Relaxed structures: Sr2MnCoO6

In Sr2MnCoO6, every Co atom was replaced by Fe or Ir. Each began in the structure of Sr2MnCoO6, and the atoms and the lattice relaxed within its symmetry.

Sr2MnCoO6 (Fm-3m), spin-polarized, unstable to distortion according to a learned potential, relaxed in PBE (GPAW):
{"group": "Fm-3m", "cell": {"a": 7.708}, "sites": [["Co", "4b", 0, 0, 0.5], ["Mn", "4a", 0, 0, 0], ["O", "24e", 0, 0, 0.2495], ["Sr", "8c", 0.25, 0.25, 0.25]]}

Sr2MnFeO6 (Fm-3m), spin-polarized, relaxed in PBE (GPAW):
{"group": "Fm-3m", "cell": {"a": 7.738}, "sites": [["Fe", "4b", 0, 0, 0.5], ["Mn", "4a", 0, 0, 0], ["O", "24e", 0, 0, 0.2502], ["Sr", "8c", 0.25, 0.25, 0.25]]}
